Relaxed structures: Ti2TaNbC3

One point defect at a time was put into Ti2TaNbC3: Ta vacancy; Ti-on-Ta antisite; Nb interstitial. The perfect cell has 28 atoms. Its lattice was held, and the atoms relaxed.

A neutral Ta vacancy in Ti2TaNbC3 (R3m), 28-atom cell, relaxed in r2SCAN:
{"group": "R3m", "cell": {"a": 6.238, "c": 29.741}, "sites": [["C", "3a", 0, 0, 0.2519], ["C", "3a", 0, 0, 0.4997], ["C", "3a", 0, 0, 0.7497], ["C", "9b", 0.001, 0.5005, 0.7477], ["C", "9b", 0.0116, 0.5058, 0.2565], ["C", "9b", 0.1695, 0.3389, 0.8327], ["Nb", "3a", 0, 0, 0.3759], ["Nb", "9b", 0.003, 0.5015, 0.3761], ["Ta", "9b", 0.0039, 0.502, 0.8731], ["Ti", "3a", 0, 0, 0.1238], ["Ti", "3a", 0, 0, 0.624], ["Ti", "9b", 0.0061, 0.5031, 0.6203], ["Ti", "9b", 0.1699, 0.3399, 0.4602]]}

A neutral Ta vacancy in Ti2TaNbC3 (R3m), 28-atom cell, relaxed in PBEsol:
{"group": "R3m", "cell": {"a": 6.197, "c": 29.504}, "sites": [["C", "3a", 0, 0, 0.0007], ["C", "3a", 0, 0, 0.2477], ["C", "3a", 0, 0, 0.7506], ["C", "9b", 0.003, 0.5015, 0.0007], ["C", "9b", 0.1671, 0.3343, 0.0854], ["C", "9b", 0.1719, 0.3438, 0.5773], ["Nb", "3a", 0, 0, 0.1243], ["Nb", "9b", 0.1678, 0.3355, 0.4574], ["Ta", "9b", 0.1681, 0.3363, 0.9599], ["Ti", "3a", 0, 0, 0.376], ["Ti", "3a", 0, 0, 0.8759], ["Ti", "9b", 0.0055, 0.5028, 0.3733], ["Ti", "9b", 0.17, 0.3401, 0.2126]]}

A neutral Ti-on-Ta antisite in Ti2TaNbC3 (R3m), 28-atom cell, relaxed in r2SCAN:
{"group": "R3m", "cell": {"a": 6.238, "c": 29.741}, "sites": [["C", "3a", 0, 0, 0.2531], ["C", "3a", 0, 0, 0.499], ["C", "3a", 0, 0, 0.7478], ["C", "9b", 0.0004, 0.5002, 0.7481], ["C", "9b", 0.0024, 0.5012, 0.4995], ["C", "9b", 0.167, 0.3341, 0.5863], ["Nb", "3a", 0, 0, 0.3757], ["Nb", "9b", 0.1668, 0.3336, 0.7093], ["Ta", "9b", 0.0006, 0.5003, 0.8747], ["Ti", "3a", 0, 0, 0.1251], ["Ti", "3a", 0, 0, 0.624], ["Ti", "3a", 0, 0, 0.8742], ["Ti", "9b", 0.0022, 0.5011, 0.6233], ["Ti", "9b", 0.1669, 0.3338, 0.4591]]}

A neutral Ti-on-Ta antisite in Ti2TaNbC3 (R3m), 28-atom cell, relaxed in PBEsol:
{"group": "R3m", "cell": {"a": 6.197, "c": 29.504}, "sites": [["C", "3a", 0, 0, 0.0013], ["C", "3a", 0, 0, 0.2466], ["C", "3a", 0, 0, 0.752], ["C", "9b", 0.0013, 0.5006, 0.2469], ["C", "9b", 0.1669, 0.3337, 0.0851], ["C", "9b", 0.1681, 0.3362, 0.334], ["Nb", "3a", 0, 0, 0.1243], ["Nb", "9b", 0.0002, 0.5001, 0.1241], ["Ta", "9b", 0.1669, 0.3339, 0.9586], ["Ti", "3a", 0, 0, 0.3749], ["Ti", "3a", 0, 0, 0.6258], ["Ti", "3a", 0, 0, 0.8761], ["Ti", "9b", 0.0005, 0.5002, 0.3743], ["Ti", "9b", 0.1678, 0.3355, 0.21]]}

A neutral Nb interstitial in Ti2TaNbC3 (R3m), 28-atom cell, relaxed in r2SCAN:
29
Lattice="-3.119 5.4022 0 -3.119 -5.4022 0 0 3.6015 9.9136" pbc="T T T"
C -1.639 -2.719 0.049
C -1.617 2.676 0.044
C -3.179 -0.038 0.055
C -0.071 -0.027 0.072
Ti -3.147 -3.639 1.249
Ti -4.7 -0.943 1.246
Ti -1.596 -0.944 1.248
Ti -3.147 1.755 1.264
C -3.114 -1.856 2.515
C -4.683 0.845 2.503
C -1.552 0.841 2.51
C -3.111 3.546 2.513
Nb -3.095 -0.074 3.672
Nb -4.632 2.625 3.683
Nb -1.516 2.642 3.667
Nb -3.11 5.341 3.658
Ti -2.9 1.68 5.661
Nb -5.06 0.963 6.192
Ti -3.339 -1.755 6.262
Ti -1.348 0.669 6.31
Ti -3.394 3.786 6.293
C -3.23 0.03 7.325
C -1.713 2.684 7.323
C -4.851 2.745 7.395
C -3.176 5.35 7.602
Ta -3.212 1.781 8.675
Ta -4.788 4.468 8.732
Ta -1.648 4.489 8.722
Ta -3.203 7.2 8.749

A neutral Nb interstitial in Ti2TaNbC3 (R3m), 28-atom cell, relaxed in PBEsol:
29
Lattice="-3.0983 5.3664 0 -3.0983 -5.3664 0 0 3.5776 9.8346" pbc="T T T"
C -1.627 -2.703 0.057
C -3.157 -0.038 0.061
C -0.069 -0.027 0.083
C -1.604 2.657 0.054
Ti -3.132 -3.612 1.239
Ti -4.675 -0.934 1.235
Ti -1.591 -0.936 1.239
Ti -3.131 1.746 1.252
C -3.1 -1.839 2.496
C -4.659 0.845 2.485
C -1.553 0.842 2.488
C -3.101 3.527 2.493
Nb -3.087 -0.066 3.639
Nb -1.519 2.633 3.633
Nb -3.101 5.312 3.631
Nb -4.618 2.617 3.651
Ti -2.882 1.683 5.609
Ti -3.301 -1.757 6.206
Nb -5.008 0.93 6.155
Ti -3.355 3.764 6.245
Ti -1.336 0.66 6.263
C -3.201 0.029 7.247
C -4.809 2.718 7.324
C -1.693 2.656 7.254
C -3.149 5.313 7.541
Ta -3.189 1.769 8.608
Ta -4.753 4.436 8.666
Ta -1.624 4.45 8.657
Ta -3.179 7.15 8.681
